Relaxed structures: BiSe

The amount of Si in BiSe was varied, by putting it in place of one Bi atom (site 2 of 3) in cells of 36 and 12 atoms. In each cell the atoms and the lattice relaxed.

BiSe (P-3m1), relaxed in r2SCAN+rVV10 (VASP):
{"group": "P-3m1", "cell": {"a": 4.22, "c": 23.388}, "sites": [["Bi", "2c", 0, 0, 0.1226], ["Bi", "2d", "1/3", "2/3", 0.2843], ["Bi", "2d", "1/3", "2/3", 0.5375], ["Se", "2c", 0, 0, 0.3504], ["Se", "2d", "1/3", "2/3", 0.0583], ["Se", "2d", "1/3", "2/3", 0.7954]]}

BiSe (P-3m1), relaxed in vdW-DF-cx (Quantum ESPRESSO):
{"group": "P-3m1", "cell": {"a": 4.212, "c": 22.681}, "sites": [["Bi", "2c", 0, 0, 0.1211], ["Bi", "2d", "1/3", "2/3", 0.2859], ["Bi", "2d", "1/3", "2/3", 0.5392], ["Se", "2c", 0, 0, 0.355], ["Se", "2d", "1/3", "2/3", 0.0539], ["Se", "2d", "1/3", "2/3", 0.7953]]}

BiSe (P-3m1), relaxed in BEEF-vdW (VASP):
{"group": "P-3m1", "cell": {"a": 4.297, "c": 24.462}, "sites": [["Bi", "2c", 0, 0, 0.1285], ["Bi", "2d", "1/3", "2/3", 0.2863], ["Bi", "2d", "1/3", "2/3", 0.5365], ["Se", "2c", 0, 0, 0.3501], ["Se", "2d", "1/3", "2/3", 0.0665], ["Se", "2d", "1/3", "2/3", 0.7914]]}

BiSe (P-3m1), relaxed in vdW-DF-C09 (SIESTA):
{"group": "P-3m1", "cell": {"a": 4.244, "c": 22.568}, "sites": [["Bi", "2c", 0, 0, 0.1193], ["Bi", "2d", "1/3", "2/3", 0.2858], ["Bi", "2d", "1/3", "2/3", 0.5396], ["Se", "2c", 0, 0, 0.3558], ["Se", "2d", "1/3", "2/3", 0.0511], ["Se", "2d", "1/3", "2/3", 0.7962]]}

Si substituting for Bi (site 2 of 3) in BiSe (P-3m1), 5.56% Si, spin-polarized, relaxed in r2SCAN+rVV10 (VASP):
{"group": "P31m", "cell": {"a": 7.215, "c": 23.631}, "sites": [["Bi", "1a", 0, 0, 0.5317], ["Bi", "2b", "1/3", "2/3", 0.2806], ["Bi", "2b", "1/3", "2/3", 0.5373], ["Bi", "3c", 0, 0.3333, 0.7171], ["Bi", "3c", 0, 0.3419, 0.4581], ["Bi", "3c", 0, 0.6655, 0.1248], ["Bi", "3c", 0, 0.6665, 0.8791], ["Se", "1a", 0, 0, 0.0587], ["Se", "1a", 0, 0, 0.7964], ["Se", "2b", "1/3", "2/3", 0.0591], ["Se", "2b", "1/3", "2/3", 0.7966], ["Se", "3c", 0, 0.3336, 0.9439], ["Se", "3c", 0, 0.3376, 0.2056], ["Se", "3c", 0, 0.6672, 0.6504], ["Se", "3c", 0, 0.7027, 0.3452], ["Si", "1a", 0, 0, 0.2933]]}

Si substituting for Bi (site 2 of 3) in BiSe (P-3m1), 5.56% Si, spin-polarized, relaxed in rev-vdW-DF2 (VASP):
{"group": "P31m", "cell": {"a": 7.254, "c": 23.194}, "sites": [["Bi", "1a", 0, 0, 0.5336], ["Bi", "2b", "1/3", "2/3", 0.2829], ["Bi", "2b", "1/3", "2/3", 0.5383], ["Bi", "3c", 0, 0.3333, 0.7158], ["Bi", "3c", 0, 0.3404, 0.4563], ["Bi", "3c", 0, 0.6648, 0.1235], ["Bi", "3c", 0, 0.6666, 0.8813], ["Se", "1a", 0, 0, 0.0551], ["Se", "1a", 0, 0, 0.7967], ["Se", "2b", "1/3", "2/3", 0.0551], ["Se", "2b", "1/3", "2/3", 0.7968], ["Se", "3c", 0, 0.3333, 0.2056], ["Se", "3c", 0, 0.3334, 0.9485], ["Se", "3c", 0, 0.6668, 0.6465], ["Se", "3c", 0, 0.6986, 0.3485], ["Si", "1a", 0, 0, 0.2905]]}

Si substituting for Bi (site 2 of 3) in BiSe (P-3m1), 5.56% Si, spin-polarized, relaxed in BEEF-vdW (VASP):
{"group": "P31m", "cell": {"a": 7.357, "c": 24.643}, "sites": [["Bi", "1a", 0, 0, 0.5311], ["Bi", "2b", "1/3", "2/3", 0.2815], ["Bi", "2b", "1/3", "2/3", 0.536], ["Bi", "3c", 0, 0.3332, 0.7153], ["Bi", "3c", 0, 0.3411, 0.4589], ["Bi", "3c", 0, 0.6661, 0.1295], ["Bi", "3c", 0, 0.6665, 0.8736], ["Se", "1a", 0, 0, 0.0658], ["Se", "1a", 0, 0, 0.7928], ["Se", "2b", "1/3", "2/3", 0.0669], ["Se", "2b", "1/3", "2/3", 0.793], ["Se", "3c", 0, 0.3335, 0.9361], ["Se", "3c", 0, 0.3435, 0.2089], ["Se", "3c", 0, 0.667, 0.651], ["Se", "3c", 0, 0.7039, 0.3457], ["Si", "1a", 0, 0, 0.2983]]}

Si substituting for Bi (site 2 of 3) in BiSe (P-3m1), 5.56% Si, spin-polarized, relaxed in vdW-DF-C09 (SIESTA):
{"group": "P31m", "cell": {"a": 7.24, "c": 22.809}, "sites": [["Bi", "1a", 0, 0, 0.5349], ["Bi", "2b", "1/3", "2/3", 0.2845], ["Bi", "2b", "1/3", "2/3", 0.5392], ["Bi", "3c", 0, 0.3334, 0.7152], ["Bi", "3c", 0, 0.3401, 0.4553], ["Bi", "3c", 0, 0.664, 0.1225], ["Bi", "3c", 0, 0.6666, 0.8829], ["Se", "1a", 0, 0, 0.0528], ["Se", "1a", 0, 0, 0.7972], ["Se", "2b", "1/3", "2/3", 0.052], ["Se", "2b", "1/3", "2/3", 0.7972], ["Se", "3c", 0, 0.3279, 0.2059], ["Se", "3c", 0, 0.333, 0.9521], ["Se", "3c", 0, 0.667, 0.6438], ["Se", "3c", 0, 0.6981, 0.35], ["Si", "1a", 0, 0, 0.2862]]}

Si substituting for Bi (site 2 of 3) in BiSe (P-3m1), 16.7% Si, relaxed in r2SCAN+rVV10 (VASP):
12
Lattice="4.064 0 0 -2.032 3.5195 0 0 0 23.546" pbc="T T T"
Se 0 2.346 1.54
Bi 0 0 3.172
Se 2.032 1.173 5.116
Si 0 2.346 6.709
Se 0 0 8.008
Bi 2.032 1.173 10.431
Bi 0 2.346 12.396
Se 0 0 15.195
Bi 2.032 1.173 16.829
Se 0 2.346 18.752
Bi 0 0 20.769
Se 2.032 1.173 22.359

Si substituting for Bi (site 2 of 3) in BiSe (P-3m1), 16.7% Si, relaxed in rev-vdW-DF2 (VASP):
12
Lattice="4.0948 0 0 -2.0474 3.5462 0 0 0 23.123" pbc="T T T"
Se 0 2.364 1.436
Bi 0 0 3.087
Se 2.047 1.182 5.027
Si 0 2.364 6.613
Se 0 0 7.935
Bi 2.047 1.182 10.227
Bi 0 2.364 12.242
Se 0 0 14.823
Bi 2.047 1.182 16.487
Se 0 2.364 18.403
Bi 0 0 20.426
Se 2.047 1.182 22.033

Si substituting for Bi (site 2 of 3) in BiSe (P-3m1), 16.7% Si, relaxed in vdW-DF-cx (Quantum ESPRESSO):
12
Lattice="4.0522 0 0 -2.0261 3.5093 0 0 0 22.9034" pbc="T T T"
Se 0 2.34 1.403
Bi 0 0 3.057
Se 2.026 1.17 4.989
Si 0 2.34 6.551
Se 0 0 7.867
Bi 2.026 1.17 10.128
Bi 0 2.34 12.143
Se 0 0 14.651
Bi 2.026 1.17 16.32
Se 0 2.34 18.227
Bi 0 0 20.236
Se 2.026 1.17 21.848

Si substituting for Bi (site 2 of 3) in BiSe (P-3m1), 16.7% Si, relaxed in BEEF-vdW (VASP):
12
Lattice="4.1483 0 0 -2.0741 3.5925 0 0 0 24.3008" pbc="T T T"
Se 0 2.395 1.759
Bi 0 0 3.391
Se 2.074 1.197 5.376
Si 0 2.395 6.984
Se 0 0 8.305
Bi 2.074 1.197 10.735
Bi 0 2.395 12.745
Se 0 0 15.683
Bi 2.074 1.197 17.323
Se 0 2.395 19.275
Bi 0 0 21.319
Se 2.074 1.197 22.91

Si substituting for Bi (site 2 of 3) in BiSe (P-3m1), 16.7% Si, relaxed in vdW-DF-C09 (SIESTA):
12
Lattice="4.0871 0 0 -2.0436 3.5396 0 0 0 22.8569" pbc="T T T"
Se 0 2.36 1.343
Bi 0 0 3.01
Se 2.044 1.18 4.95
Si 0 2.36 6.522
Se 0 0 7.844
Bi 2.044 1.18 10.12
Bi 0 2.36 12.145
Se 0 0 14.614
Bi 2.044 1.18 16.299
Se 0 2.36 18.21
Bi 0 0 20.227
Se 2.044 1.18 21.856
